Relaxed structures: WPt2

In WPt2, one W atom in 9 was replaced by Nb or Ta. All runs used one cell of 27 atoms, in which the atoms and the lattice relaxed.

Nb substituting for W in WPt2 (Immm), 1 in 9, relaxed in PBEsol:
{"group": "Immm", "cell": {"a": 8.287, "b": 8.297, "c": 11.808}, "sites": [["Nb", "2a", 0, 0, 0], ["Pt", "4e", 0.1623, 0.5, 0.5], ["Pt", "8m", 0.1635, 0.5, 0.1677], ["Pt", "8n", 0.1633, 0.1663, 0.5], ["Pt", "16o", 0.1634, 0.1672, 0.1667], ["W", "4g", 0, 0.3395, 0], ["W", "4i", 0, 0, 0.3314], ["W", "8l", 0, 0.333, 0.3341]]}

Nb substituting for W in WPt2 (Immm), 1 in 9, relaxed in r2SCAN:
{"group": "Immm", "cell": {"a": 8.325, "b": 8.335, "c": 11.858}, "sites": [["Nb", "2a", 0, 0, 0], ["Pt", "4e", 0.1621, 0.5, 0.5], ["Pt", "8m", 0.1634, 0.5, 0.1679], ["Pt", "8n", 0.1632, 0.1663, 0.5], ["Pt", "16o", 0.1633, 0.1672, 0.1667], ["W", "4g", 0, 0.3402, 0], ["W", "4i", 0, 0, 0.3313], ["W", "8l", 0, 0.3328, 0.3342]]}

Ta substituting for W in WPt2 (Immm), 1 in 9, relaxed in PBEsol:
{"group": "Immm", "cell": {"a": 8.287, "b": 8.304, "c": 11.801}, "sites": [["Pt", "4e", 0.1623, 0.5, 0.5], ["Pt", "8m", 0.1636, 0.5, 0.1681], ["Pt", "8n", 0.1632, 0.166, 0.5], ["Pt", "16o", 0.1633, 0.1671, 0.1663], ["Ta", "2a", 0, 0, 0], ["W", "4g", 0, 0.3411, 0], ["W", "4i", 0, 0, 0.3312], ["W", "8l", 0, 0.3329, 0.3342]]}

Ta substituting for W in WPt2 (Immm), 1 in 9, relaxed in r2SCAN:
{"group": "Immm", "cell": {"a": 8.324, "b": 8.345, "c": 11.845}, "sites": [["Pt", "4e", 0.1621, 0.5, 0.5], ["Pt", "8m", 0.1635, 0.5, 0.1683], ["Pt", "8n", 0.163, 0.1659, 0.5], ["Pt", "16o", 0.1632, 0.1672, 0.1661], ["Ta", "2a", 0, 0, 0], ["W", "4g", 0, 0.3421, 0], ["W", "4i", 0, 0, 0.331], ["W", "8l", 0, 0.3327, 0.3344]]}
